Relaxed structures: ZnGeN2

A uniaxial stress strained ZnGeN2 along [0001]. Positive strain is tensile. Indices refer to the conventional cell of the ordered crystal (R3m). The atoms and the rest of the lattice relaxed, so that the only stress is the imposed one.

ZnGeN2 (R3m), -2% uniaxial strain along [0001], relaxed in PBEsol (VASP):
{"group": "R3m", "cell": {"a": 3.197, "c": 15.442}, "sites": [["Ge", "3a", 0, 0, 0.5058], ["N", "3a", 0, 0, 0.1281], ["N", "3a", 0, 0, 0.6207], ["Zn", "3a", 0, 0, 0.9954]]}

ZnGeN2 (R3m), -1% uniaxial strain along [0001], relaxed in PBEsol (VASP):
{"group": "R3m", "cell": {"a": 3.19, "c": 15.599}, "sites": [["Ge", "3a", 0, 0, 0.4938], ["N", "3a", 0, 0, 0.3799], ["N", "3a", 0, 0, 0.872], ["Zn", "3a", 0, 0, 0.0043]]}

ZnGeN2 (R3m), +1% uniaxial strain along [0001], relaxed in PBEsol (VASP):
{"group": "R3m", "cell": {"a": 3.177, "c": 15.914}, "sites": [["Ge", "3a", 0, 0, 0.4931], ["N", "3a", 0, 0, 0.381], ["N", "3a", 0, 0, 0.872], ["Zn", "3a", 0, 0, 0.0039]]}

ZnGeN2 (R3m), +2% uniaxial strain along [0001], relaxed in PBEsol (VASP):
{"group": "R3m", "cell": {"a": 3.171, "c": 16.072}, "sites": [["Ge", "3a", 0, 0, 0.4927], ["N", "3a", 0, 0, 0.3815], ["N", "3a", 0, 0, 0.8719], ["Zn", "3a", 0, 0, 0.0039]]}

ZnGeN2 (R3m), +2% uniaxial strain along [0001], other dimensions held, relaxed in PBEsol (VASP):
{"group": "R3m", "cell": {"a": 3.183, "c": 16.072}, "sites": [["Ge", "3a", 0, 0, 0.4927], ["N", "3a", 0, 0, 0.3814], ["N", "3a", 0, 0, 0.8718], ["Zn", "3a", 0, 0, 0.0041]]}
